Crystal record: Sc8Te3S5Se2 (P1)

This crystal was modelled from Sc4Te4Se (C2/m) by replacing 62.5% of the Te by S in an ordered pattern.

Method
We optimised the atoms and lattice with plane-wave r2SCAN in VASP. For comparison we relaxed it with PBEsol (Quantum ESPRESSO) and the machine-learned potential MACE-MPA-0.

Computing times, on virtual CPUs of a shared Intel Xeon server
Method | k-points | One run
r2SCAN (VASP) | 5×5×4 | not given
r2SCAN (GPAW) | 5×5×4 | 1.7 h on 8 CPUs
PBEsol (Quantum ESPRESSO) | 5×5×4 | not given
r2SCAN-L (VASP) | 5×5×4 | not given
MACE-MPA-0 | n/a | under 1 s on 1 CPU
One run is the wall time to compute the 18-atom cell from scratch, at fixed geometry with those k-points, plus any analysis of its bands, orbitals and charges, which differs between methods.

The formation energy's elemental references include the S8 molecule. The density of states is a broadened average over interpolated bands, and can be 20% or more from the value at the Fermi level itself.

Structure
The crystal is triclinic (P1). Its primitive cell in extended XYZ format, in Å:
18
Lattice="-6.4048 1.9115 -0.0725 0.0064 7.6674 -0.0172 -1.7386 -1.8999 -8.2605" pbc="T T T"
Sc -6.831 7.64 -5.736
Sc -6.923 3.888 -5.971
Sc -1.095 0.067 -2.462
Sc -1.126 3.769 -2.663
Sc -3.673 0.037 -7.483
Sc -3.54 3.825 -7.203
Sc -4.717 7.841 -0.988
Sc -4.638 3.655 -0.789
Se -1.814 5.763 -8.152
Se -0.042 3.841 -0.062
Te -2.937 5.742 -1.664
Te -5.524 3.799 -3.504
Te -2.464 0.038 -4.92
S -2.85 1.921 -1.629
S -5.293 1.913 -6.702
S -5.307 5.779 -6.832
S -5.955 7.671 -3.285
S -2.097 3.843 -5.043

Stability
At 0 K, MACE-MPA-0 finds no imaginary vibration in a supercell of 36 atoms. Its r2SCAN energy of mixing from Sc4Te4Se and Sc4S4Se in the C2/m structure is +37 meV/atom.

Properties
Property | r2SCAN | PBEsol | MACE-MPA-0
Formation energy (eV/atom) | −1.866 | −1.701 | −1.640
Volume per atom (Å³) | 22.50 | 21.38 | 22.42
Bulk modulus (GPa) | n/a | n/a | 55
Density of states within 0.4 eV of E_F (states/eV per atom) | 0.47 | 0.44 | n/a

It has no band gap in r2SCAN, and the states at the Fermi level are mainly Sc d.